Relaxed structures: Ga2AsSb

In Ga2AsSb, every Ga atom was replaced by Al or In. Each began in the structure of Ga2AsSb, and the atoms and the lattice relaxed within its symmetry.

Al2AsSb (P-4m2), held on the lattice of Ga2AsSb, relaxed in PBE (GPAW):
{"group": "P-4m2", "cell": {"a": 4.243, "c": 5.983}, "sites": [["Al", "2g", 0, 0.5, 0.2318], ["As", "1b", 0.5, 0.5, 0], ["Sb", "1d", 0, 0, 0.5]]}
